Sr3Fe2Ni4P6 (Immm)

The starting structure is that of SrNi2P2 (Immm), with the Ni on one of its sites replaced by Fe.

Method
VASP relaxed the atoms and the lattice in PBE, with PBE PAW potentials (P, Fe_pv, Ni_pv, Sr_sv), a 520 eV cutoff, Gaussian smearing of 0.1 eV and 7×7×7 k-points along the computed cell's own vectors. The spins are collinear and spin–orbit coupling is left out, so no moment has an orbital part. An atom's moment is the part within a sphere round it, so the atoms' moments needn't add up to the cell's. In a test, such moments on V to Ni lay typically 0.2 to 0.4 μB from measured ordered moments. In a test, a search of spin orders like the one below ended with antiparallel spins for three in four known antiferromagnets, and with parallel ones for seven in eight ferromagnets.

Computing times, on virtual CPUs of a shared server
Method | k-points | Work | Runs | Total CPU time
PBE (VASP) | 7×7×7 | 1 cell of 15 atoms, relaxed | 3 | 3.6 h
A total includes any relaxation, mostly from another method's geometry, and further runs for band edges, spin states, other properties or references, whose cells and meshes can differ.

The PBE formation energy is against the pure elements, each relaxed by the same method, and has no fitted corrections. In a test on known compounds, such values lay typically 0.05 eV per atom from measured enthalpies, and over 0.18 in one case of ten. It doesn't show whether the crystal is stable against other compounds.

Structure
The crystal is orthorhombic (Immm). Its 15-atom cell in POSCAR format:
Sr3Fe2Ni4P6
1.0
3.8481 0 0
-1.9241 5.7139 5.7751
1.9241 -5.7139 5.7751
P Fe Ni Sr
6 2 4 3
Direct
0.6495 0.3119 0.0129
0.3505 0.6881 0.9871
0.6495 0.9871 0.6881
0.3513 0.3513 0.6487
0.3505 0.0129 0.3119
0.6487 0.6487 0.3513
0.7516 0.2516 0.7484
0.2484 0.7484 0.2516
0.7491 0.5817 0.0835
0.2509 0.0835 0.5817
0.2509 0.4183 0.9165
0.7491 0.9165 0.4183
0 0.3307 0.3307
0 0.6693 0.6693
0 0 0

Spin moments in μB, in the same order of atoms:
PBE: −0.01 −0.01 −0.01 −0.02 −0.01 −0.02 1.16 1.16 0.08 0.08 0.08 0.08 0.01 0.01 0.01

Results
Property | Method and value
Net spin moment of the 15-atom cell | PBE gives 2.65 μB
Formation energy | PBE gives −0.800 eV/atom
Volume | PBE gives 16.93 Å³ per atom

In PBE the state given has parallel spins, and no gap or one of under 0.1 eV. Its spins started with sizes of 3 μB on Fe and 1.5 μB on Ni. The crystal was first relaxed from a start with parallel spins, and one other pattern of signs was then tried at that geometry. The first state is the one given. The other had antiparallel spins that cancel, and lay 16 meV per atom of Fe above it. An order that wasn't tried may lie lower. The relaxation kept the symmetry of the atoms and their starting spins. Any distortions of under 0.02 Å were then averaged out.